Tetragonal Dy9Mn7Au14 from first principles

The starting structure is that of Zr9Co7In14 (Fm-3m), with Zr replaced by Dy, Co replaced by Mn, and In replaced by Au.

VASP relaxed the atoms and the lattice in PBE, with PBE PAW potentials (Mn_pv, Dy_3, Au), a 520 eV cutoff, Gaussian smearing of 0.1 eV and 4×4×4 k-points along the computed cell's own vectors. The spins are collinear and spin–orbit coupling is left out, so no moment has an orbital part. An atom's moment is the part within a sphere round it, so the atoms' moments needn't add up to the cell's. In a test, such moments on V to Ni lay typically 0.2 to 0.4 μB from measured ordered moments. In a test, a search of spin orders like the one below ended with antiparallel spins for three in four known antiferromagnets, and with parallel ones for seven in eight ferromagnets.

Computing times, on virtual CPUs of a shared Intel Xeon server
Method | k-points | Work | Runs | Total CPU time
PBE (VASP) | 4×4×4 | 1 cell of 30 atoms, relaxed | 14 | 27 h
A total includes any relaxation, mostly from another method's geometry, and further runs for band edges, spin states, other properties or references, whose cells and meshes can differ.

The 4f electrons of Dy are frozen in the core, as in Dy³⁺, so no computed moment includes theirs. By Hund's rules the free ion has 10 μB, from spin and orbit together, and a crystal's field can lower that. The PBE formation energy is against the pure elements, each relaxed by the same method, and has no fitted corrections. In a test on known compounds, such values lay typically 0.05 eV per atom from measured enthalpies, and over 0.18 in one case of ten. It doesn't show whether the crystal is stable against other compounds.

The crystal is tetragonal, I4mm (No. 107), with a = 9.732 Å, c = 13.452 Å. These and the sites are of the conventional cell, and the computed one has 30 atoms.

Element | Site | Position | Spin moment in PBE, without the 4f electrons of Dy (μB)
Mn | 8c | 0.2499, 0.2499, 0.4996 | 3.47
Mn | 2a | 0, 0, 0.0252 | 3.46
Mn | 2a | 0, 0, 0.7354 | 3.36
Mn | 2a | 0, 0, 0.2184 | −3.38
Dy | 8d | 0, 0.2487, 0.8704 | −0.19
Dy | 8d | 0, 0.2872, 0.1354 | −0.08
Dy | 2a | 0, 0, 0.4926 | −0.02
Au | 8d | 0, 0.3508, 0.4877 | 0.04
Au | 8c | 0.3206, 0.3206, 0.1782 | 0.04
Au | 8c | 0.1662, 0.1662, 0.3227 | 0.01
Au | 4b | 0, 1/2, 0.2760 | −0.02

Property | Method and value
Net spin moment of the 30-atom cell, without the 4f electrons of Dy | PBE gives 16.87 μB
Formation energy | PBE gives −0.320 eV/atom
Volume | PBE gives 21.23 Å³ per atom

In PBE the state given has antiparallel spins that don't cancel, and no gap or one of under 0.1 eV. Its spins started with sizes of 4 μB on Mn. The crystal was first relaxed from a start with parallel spins, and two other patterns of signs were then tried at that geometry. The lower lay 3 meV per atom of Mn below the first state, so it was relaxed in its turn and is the one given. The first had parallel spins, with a net moment of 23.10 μB for this cell. So small a difference leaves the true order open. The relaxation kept the symmetry of the atoms and their starting spins. Any distortions of under 0.02 Å were then averaged out. The crystal started in the space group Fm-3m and ended in I4mm. That change may belong to this one state at 0 K, and need not be seen in a sample.